Relaxed structures: Re3Ir

Biaxial strain was applied to Re3Ir in the (001) plane. Positive strain is tensile. The atoms and the rest of the lattice relaxed, so that the only stress is the imposed one.

Re3Ir (I4/mmm), relaxed in PBE (SIESTA):
{"group": "I4/mmm", "cell": {"a": 3.894, "c": 7.789}, "sites": [["Ir", "2a", 0, 0, 0], ["Re", "2b", 0, 0, 0.5], ["Re", "4d", 0, 0.5, 0.25]]}

Re3Ir (I4/mmm), -2% biaxial strain in the (001) plane, relaxed in r2SCAN (VASP):
{"group": "I4/mmm", "cell": {"a": 3.798, "c": 7.883}, "sites": [["Ir", "2a", 0, 0, 0], ["Re", "2b", 0, 0, 0.5], ["Re", "4d", 0, 0.5, 0.25]]}

Re3Ir (I4/mmm), -2% biaxial strain in the (001) plane, relaxed in PBEsol (VASP):
{"group": "I4/mmm", "cell": {"a": 3.784, "c": 7.856}, "sites": [["Ir", "2a", 0, 0, 0], ["Re", "2b", 0, 0, 0.5], ["Re", "4d", 0, 0.5, 0.25]]}

Re3Ir (I4/mmm), -2% biaxial strain in the (001) plane, relaxed in PBE (SIESTA):
{"group": "I4/mmm", "cell": {"a": 3.816, "c": 7.926}, "sites": [["Ir", "2a", 0, 0, 0], ["Re", "2b", 0, 0, 0.5], ["Re", "4d", 0, 0.5, 0.25]]}

Re3Ir (I4/mmm), -1% biaxial strain in the (001) plane, relaxed in r2SCAN (VASP):
{"group": "I4/mmm", "cell": {"a": 3.836, "c": 7.818}, "sites": [["Ir", "2a", 0, 0, 0], ["Re", "2b", 0, 0, 0.5], ["Re", "4d", 0, 0.5, 0.25]]}

Re3Ir (I4/mmm), -1% biaxial strain in the (001) plane, relaxed in PBEsol (VASP):
{"group": "I4/mmm", "cell": {"a": 3.822, "c": 7.79}, "sites": [["Ir", "2a", 0, 0, 0], ["Re", "2b", 0, 0, 0.5], ["Re", "4d", 0, 0.5, 0.25]]}

Re3Ir (I4/mmm), -1% biaxial strain in the (001) plane, relaxed in PBE (SIESTA):
{"group": "I4/mmm", "cell": {"a": 3.855, "c": 7.859}, "sites": [["Ir", "2a", 0, 0, 0], ["Re", "2b", 0, 0, 0.5], ["Re", "4d", 0, 0.5, 0.25]]}

Re3Ir (I4/mmm), +1% biaxial strain in the (001) plane, relaxed in r2SCAN (VASP):
{"group": "I4/mmm", "cell": {"a": 3.914, "c": 7.684}, "sites": [["Ir", "2a", 0, 0, 0], ["Re", "2b", 0, 0, 0.5], ["Re", "4d", 0, 0.5, 0.25]]}

Re3Ir (I4/mmm), +1% biaxial strain in the (001) plane, relaxed in PBEsol (VASP):
{"group": "I4/mmm", "cell": {"a": 3.899, "c": 7.658}, "sites": [["Ir", "2a", 0, 0, 0], ["Re", "2b", 0, 0, 0.5], ["Re", "4d", 0, 0.5, 0.25]]}

Re3Ir (I4/mmm), +1% biaxial strain in the (001) plane, relaxed in PBE (SIESTA):
{"group": "I4/mmm", "cell": {"a": 3.933, "c": 7.72}, "sites": [["Ir", "2a", 0, 0, 0], ["Re", "2b", 0, 0, 0.5], ["Re", "4d", 0, 0.5, 0.25]]}

Re3Ir (I4/mmm), +2% biaxial strain in the (001) plane, relaxed in r2SCAN (VASP):
{"group": "I4/mmm", "cell": {"a": 3.953, "c": 7.612}, "sites": [["Ir", "2a", 0, 0, 0], ["Re", "2b", 0, 0, 0.5], ["Re", "4d", 0, 0.5, 0.25]]}

Re3Ir (I4/mmm), +2% biaxial strain in the (001) plane, relaxed in PBEsol (VASP):
{"group": "I4/mmm", "cell": {"a": 3.938, "c": 7.587}, "sites": [["Ir", "2a", 0, 0, 0], ["Re", "2b", 0, 0, 0.5], ["Re", "4d", 0, 0.5, 0.25]]}

Re3Ir (I4/mmm), +2% biaxial strain in the (001) plane, relaxed in PBE (SIESTA):
{"group": "I4/mmm", "cell": {"a": 3.972, "c": 7.646}, "sites": [["Ir", "2a", 0, 0, 0], ["Re", "2b", 0, 0, 0.5], ["Re", "4d", 0, 0.5, 0.25]]}

Re3Ir (I4/mmm), +2% biaxial strain in the (001) plane, other dimensions held, relaxed in r2SCAN (VASP):
{"group": "I4/mmm", "cell": {"a": 3.953, "c": 7.752}, "sites": [["Ir", "2a", 0, 0, 0], ["Re", "2b", 0, 0, 0.5], ["Re", "4d", 0, 0.5, 0.25]]}

Re3Ir (I4/mmm), +2% biaxial strain in the (001) plane, other dimensions held, relaxed in PBEsol (VASP):
{"group": "I4/mmm", "cell": {"a": 3.938, "c": 7.725}, "sites": [["Ir", "2a", 0, 0, 0], ["Re", "2b", 0, 0, 0.5], ["Re", "4d", 0, 0.5, 0.25]]}

Re3Ir (I4/mmm), +2% biaxial strain in the (001) plane, other dimensions held, relaxed in PBE (SIESTA):
{"group": "I4/mmm", "cell": {"a": 3.972, "c": 7.789}, "sites": [["Ir", "2a", 0, 0, 0], ["Re", "2b", 0, 0, 0.5], ["Re", "4d", 0, 0.5, 0.25]]}
